Crystal record: Y5HfN6 (C2/m)

The starting structure is a calculated one from the Alexandria database (agm006121587).

The geometry is from r2SCAN (our DFT code, 500 eV cutoff) under symmetry constraints. Values from PBEsol (our DFT code) and the machine-learned potential PET-OMAD-S follow a separate relaxation.

Computing times, on virtual CPUs of a shared Intel Xeon server
Method | k-points | One run
r2SCAN (our DFT code) | 7×7×6 | 1.7 min on 2 CPUs
r2SCAN (VASP) | 7×7×6 | not given
PBEsol (our DFT code) | 7×7×6 | 82 s on 1 CPU
r2SCAN+D3(BJ)-ATM (our DFT code) | 7×7×6 | 1.9 min on 1 CPU
HSE06 (our DFT code) | 7×7×6 | 3.6 min on 8 CPUs
HSE12s (our DFT code) | 7×7×6 | 2.4 min on 8 CPUs
PET-OMAD-S | n/a | under 1 s on 1 CPU
One run is the wall time to compute the 12-atom cell from scratch, at fixed geometry with those k-points, plus any analysis of its bands, orbitals and charges, which differs between methods.

The density of states is a broadened average over interpolated bands, and can be 20% or more from the value at the Fermi level itself.

data_Y5HfN6
_symmetry_space_group_name_H-M 'C2/m'
_symmetry_Int_Tables_number 12
_cell_length_a 5.906
_cell_length_b 10.224
_cell_length_c 5.901
_cell_angle_alpha 90
_cell_angle_beta 109.51
_cell_angle_gamma 90
loop_
_atom_site_label
_atom_site_fract_x
_atom_site_fract_y
_atom_site_fract_z
N1 0.7367 0 0.2596
N2 0.2615 0.1584 0.2599
Y1 0 0 0
Y2 0 0.334 0
Y3 0 0.1666 0.5
Hf1 0 0.5 0.5

Property | r2SCAN | PBEsol | PET-OMAD-S
Formation energy (eV/atom) | −1.995 | −1.892 | −1.929
Volume per atom (Å³) | 14.00 | 13.68 | 13.63
Bulk modulus (GPa) | n/a | 188 | 193
Density of states within 0.4 eV of E_F (states/eV per atom) | 0.12 | 0.12 | n/a
Shear modulus (GPa) | n/a | 141 | 137
Debye temperature from elasticity (K) | n/a | 609 | 603
Highest phonon at Γ (cm⁻¹) | n/a | 567 | 582

It has no band gap in r2SCAN, and the states at the Fermi level are mainly Y d. It has none in HSE06 or HSE12s either.

At 0 K, PBEsol finds no imaginary vibration at the zone centre.